Relaxed structures: PtPd2Ni5Ge8

In PtPd2Ni5Ge8, one Pd atom in 4 (next to 6 Ge, 2 Ni and 2 Pt) was replaced by Li or Ru. All runs used one cell of 32 atoms, in which the atoms and the lattice relaxed.

PtPd2Ni5Ge8 (Pm), relaxed in r2SCAN:
{"group": "Pm", "cell": {"a": 5.511, "b": 6.974, "c": 6.003, "beta": 90.13}, "sites": [["Ge", "1a", 0.1935, 0, 0.3958], ["Ge", "1a", 0.6835, 0, 0.1051], ["Ge", "1b", 0.1831, 0.5, 0.4048], ["Ge", "1b", 0.7035, 0.5, 0.0895], ["Ge", "2c", 0.3054, 0.2558, 0.9347], ["Ge", "2c", 0.821, 0.2575, 0.5693], ["Ni", "1b", 0.0034, 0.5, 0.8103], ["Ni", "2c", 0.4978, 0.2569, 0.3018], ["Ni", "2c", 0.9924, 0.2496, 0.1962], ["Pd", "1a", 0.5001, 0, 0.6871], ["Pd", "1b", 0.5018, 0.5, 0.6884], ["Pt", "1a", 0.9983, 0, 0.8151]]}

PtPd2Ni5Ge8 (Pm), relaxed in PBEsol:
{"group": "Pm", "cell": {"a": 5.505, "b": 6.943, "c": 5.943, "beta": 90.14}, "sites": [["Ge", "1a", 0.1922, 0, 0.3937], ["Ge", "1a", 0.6817, 0, 0.1075], ["Ge", "1b", 0.1825, 0.5, 0.4027], ["Ge", "1b", 0.7011, 0.5, 0.0907], ["Ge", "2c", 0.3076, 0.2562, 0.9334], ["Ge", "2c", 0.8224, 0.2576, 0.5704], ["Ni", "1b", 0.0052, 0.5, 0.8135], ["Ni", "2c", 0.4956, 0.2571, 0.3054], ["Ni", "2c", 0.9902, 0.25, 0.1927], ["Pd", "1a", 0.5021, 0, 0.6852], ["Pd", "1b", 0.5037, 0.5, 0.6857], ["Pt", "1a", 0.9998, 0, 0.8172]]}

PtPd2Ni5Ge8 (Pm), relaxed in HSE06:
{"group": "Pm", "cell": {"a": 5.58, "b": 6.857, "c": 5.976, "beta": 90.12}, "sites": [["Ge", "1a", 0.1936, 0, 0.3968], ["Ge", "1a", 0.6843, 0, 0.1045], ["Ge", "1b", 0.1846, 0.5, 0.4041], ["Ge", "1b", 0.7021, 0.5, 0.0892], ["Ge", "2c", 0.3059, 0.2557, 0.9364], ["Ge", "2c", 0.8207, 0.2582, 0.5681], ["Ni", "1b", 0.0029, 0.5, 0.8128], ["Ni", "2c", 0.4974, 0.2566, 0.3032], ["Ni", "2c", 0.9918, 0.2498, 0.1942], ["Pd", "1a", 0.5011, 0, 0.6854], ["Pd", "1b", 0.5012, 0.5, 0.6871], ["Pt", "1a", 0.9987, 0, 0.8163]]}

Li substituting for Pd (next to 6 Ge, 2 Ni and 2 Pt) in PtPd2Ni5Ge8 (Pm), 1 in 4, relaxed in r2SCAN:
32
Lattice="-5.4506 0 -5.989 5.4773 0 -6.0141 -5.464 -7.0247 0.0126" pbc="T T T"
Ge -1.629 -1.81 -11.587
Pt 0.096 0 -10.854
Pd -2.713 -3.561 -10.138
Ge -4.483 -5.18 -9.404
Ge -0.982 -3.514 -8.413
Ge -1.035 0 -8.382
Ni -2.696 -5.23 -7.797
Ni -2.7 -1.807 -7.833
Ni -5.386 -5.278 -7.167
Ni 0.062 -5.283 -7.172
Ni -5.402 -1.741 -7.159
Ni 0.078 -1.746 -7.18
Ge 1.64 -3.513 -6.55
Ge -3.717 0 -6.647
Ge 1.739 0 -6.627
Ge -3.823 -3.512 -6.538
Ge -7.111 -5.233 -5.627
Ge -1.643 -5.215 -5.585
Ge -1.647 -1.791 -5.639
Ni -5.465 -3.525 -4.859
Ni -0.001 -3.5 -4.871
Pt -0.055 0 -4.843
Pd 2.738 0 -4.156
Pd -2.726 -3.464 -4.136
Li -2.809 0 -4.084
Ge -4.477 -5.211 -3.413
Ge -4.497 -1.844 -3.403
Ge 0.987 -1.814 -3.425
Ge -0.996 -3.51 -2.411
Ge -1.064 0 -2.371
Ni -2.714 -5.217 -1.831
Ni -2.709 -1.794 -1.795

Li substituting for Pd (next to 6 Ge, 2 Ni and 2 Pt) in PtPd2Ni5Ge8 (Pm), 1 in 4, relaxed in PBEsol:
32
Lattice="-5.4432 0 -5.9185 5.4711 0 -5.9445 -5.4572 -7.0079 0.013" pbc="T T T"
Ge -1.64 -1.806 -11.437
Pt 0.086 0 -10.746
Pd -2.718 -3.551 -10.001
Ge -4.486 -5.167 -9.304
Ge -0.978 -3.506 -8.295
Ge -1.02 0 -8.268
Ni -2.683 -1.8 -7.765
Ni -2.681 -5.219 -7.727
Ni -5.366 -5.261 -7.059
Ni 0.071 -5.266 -7.068
Ni -5.386 -1.742 -7.055
Ni 0.091 -1.747 -7.072
Ge -3.704 0 -6.59
Ge 1.751 0 -6.566
Ge -3.803 -3.5 -6.474
Ge 1.654 -3.508 -6.487
Ge -1.661 -1.785 -5.559
Ge -7.119 -5.223 -5.546
Ge -1.654 -5.202 -5.506
Ni -5.469 -3.517 -4.822
Ni -0.012 -3.491 -4.835
Pt -0.053 0 -4.808
Pd -2.732 -3.457 -4.07
Pd 2.724 0 -4.091
Li -2.816 0 -4.018
Ge -4.479 -5.196 -3.385
Ge -4.5 -1.841 -3.372
Ge 0.978 -1.812 -3.398
Ge -0.992 -3.502 -2.364
Ge -1.053 0 -2.335
Ni -2.697 -5.208 -1.834
Ni -2.695 -1.789 -1.795

Li substituting for Pd (next to 6 Ge, 2 Ni and 2 Pt) in PtPd2Ni5Ge8 (Pm), 1 in 4, relaxed in HSE06:
32
Lattice="-5.5612 0 -5.9709 5.5782 0 -5.9866 -5.5697 -6.8535 0.0079" pbc="T T T"
Ge -1.674 -1.767 -11.564
Pt 0.075 0 -10.823
Pd -2.769 -3.482 -10.094
Ge -4.589 -5.041 -9.361
Ge -1.022 -3.433 -8.379
Ge -1.061 0 -8.368
Ni -2.755 -5.119 -7.793
Ni -2.761 -1.767 -7.82
Ni -5.501 -5.15 -7.125
Ni 0.07 -5.153 -7.124
Ni -5.499 -1.7 -7.117
Ni 0.069 -1.703 -7.133
Ge -3.788 0 -6.608
Ge 1.767 0 -6.589
Ge -3.891 -3.435 -6.506
Ge 1.679 -3.418 -6.514
Ge -7.265 -5.119 -5.627
Ge -1.683 -5.086 -5.585
Ge -1.696 -1.734 -5.635
Ni -5.574 -3.447 -4.863
Ni -0.004 -3.406 -4.871
Pt -0.041 0 -4.838
Pd -2.777 -3.371 -4.115
Pd 2.786 0 -4.126
Li -2.881 0 -4.04
Ge -4.558 -5.078 -3.39
Ge -4.598 -1.812 -3.383
Ge 1.011 -1.776 -3.398
Ge -1.03 -3.42 -2.4
Ge -1.07 0 -2.38
Ni -2.77 -5.086 -1.842
Ni -2.764 -1.734 -1.814

Ru substituting for Pd (next to 6 Ge, 2 Ni and 2 Pt) in PtPd2Ni5Ge8 (Pm), 1 in 4, relaxed in r2SCAN:
32
Lattice="-5.5076 0 -6.0327 5.507 0 -6.0321 -5.5073 -6.9065 -0.0003" pbc="T T T"
Ge -1.683 -1.774 -11.705
Pt -0.025 0 -10.951
Pd -2.757 -3.447 -10.179
Ge -4.488 -5.173 -9.467
Ge -0.986 -3.466 -8.488
Ge -1.096 0 -8.425
Ni -2.749 -5.125 -7.852
Ni -2.733 -1.792 -7.85
Ni -5.508 -5.183 -7.214
Ni 0.07 -5.231 -7.227
Ni -5.437 -1.676 -7.228
Ni -0.001 -1.724 -7.213
Ge 1.73 0 -6.67
Ge -3.888 -3.46 -6.564
Ge 1.619 -3.447 -6.564
Ge -3.695 0 -6.581
Ge -1.683 -5.133 -5.673
Ge -7.221 -5.168 -5.61
Ge -1.714 -1.739 -5.609
Ni -0.019 -3.467 -4.881
Ni -5.526 -3.439 -4.881
Pt 0.03 0 -4.902
Ru -2.76 0 -4.169
Pd 2.75 0 -4.157
Pd -2.757 -3.46 -4.147
Ge -4.507 -5.123 -3.428
Ge 1.001 -1.784 -3.428
Ge -4.488 -1.733 -3.434
Ge -0.986 -3.441 -2.456
Ge -1.106 0 -2.45
Ni -2.733 -5.114 -1.818
Ni -2.749 -1.781 -1.819

Ru substituting for Pd (next to 6 Ge, 2 Ni and 2 Pt) in PtPd2Ni5Ge8 (Pm), 1 in 4, relaxed in PBEsol:
32
Lattice="-5.4982 0 -5.977 5.4988 0 -5.9776 -5.4985 -6.8772 0.0003" pbc="T T T"
Ge -1.692 -1.77 -11.59
Pt -0.032 0 -10.861
Pd -2.763 -3.434 -10.07
Ge -4.489 -5.148 -9.385
Ge -0.983 -3.452 -8.397
Ge -1.084 0 -8.339
Ni -2.731 -5.099 -7.8
Ni -2.718 -1.783 -7.797
Ni -5.486 -5.157 -7.128
Ni 0.081 -5.208 -7.142
Ni -5.418 -1.67 -7.142
Ni 0.013 -1.72 -7.129
Ge 1.737 0 -6.629
Ge -3.87 -3.443 -6.51
Ge 1.629 -3.435 -6.511
Ge -3.684 0 -6.533
Ge -7.214 -5.139 -5.551
Ge -1.693 -5.107 -5.613
Ge -1.716 -1.738 -5.551
Ni -0.03 -3.452 -4.853
Ni -5.528 -3.425 -4.853
Pt 0.022 0 -4.874
Pd -2.763 -3.443 -4.093
Ru -2.764 0 -4.121
Pd 2.736 0 -4.109
Ge -4.506 -5.103 -3.403
Ge 0.993 -1.774 -3.403
Ge -4.49 -1.729 -3.408
Ge -0.984 -3.426 -2.42
Ge -1.097 0 -2.414
Ni -2.718 -5.095 -1.819
Ni -2.731 -1.778 -1.823

Ru substituting for Pd (next to 6 Ge, 2 Ni and 2 Pt) in PtPd2Ni5Ge8 (Pm), 1 in 4, relaxed in HSE06:
32
Lattice="-5.5327 0 -6.01 5.5317 0 -6.0091 -5.5322 -6.8384 -0.0004" pbc="T T T"
Ge -1.696 -1.754 -11.669
Pt -0.028 0 -10.91
Pd -2.768 -3.406 -10.133
Ge -4.505 -5.121 -9.43
Ge -0.996 -3.433 -8.448
Ge -1.096 0 -8.395
Ni -2.76 -5.077 -7.83
Ni -2.741 -1.77 -7.827
Ni 0.076 -5.184 -7.193
Ni -5.533 -5.128 -7.175
Ni -5.457 -1.655 -7.194
Ni -0.001 -1.711 -7.174
Ge 1.735 0 -6.646
Ge -3.899 -3.424 -6.541
Ge 1.633 -3.414 -6.54
Ge -3.711 0 -6.548
Ge -1.696 -5.085 -5.66
Ge -7.26 -5.115 -5.587
Ge -1.728 -1.724 -5.587
Ni -5.552 -3.399 -4.874
Ni -0.02 -3.44 -4.874
Pt 0.025 0 -4.893
Ru -2.776 0 -4.151
Pd -2.767 -3.432 -4.124
Pd 2.757 0 -4.13
Ge -4.528 -5.07 -3.416
Ge 1.004 -1.768 -3.415
Ge -4.504 -1.718 -3.42
Ge -1.11 0 -2.451
Ge -0.996 -3.406 -2.438
Ni -2.741 -5.068 -1.818
Ni -2.76 -1.762 -1.821
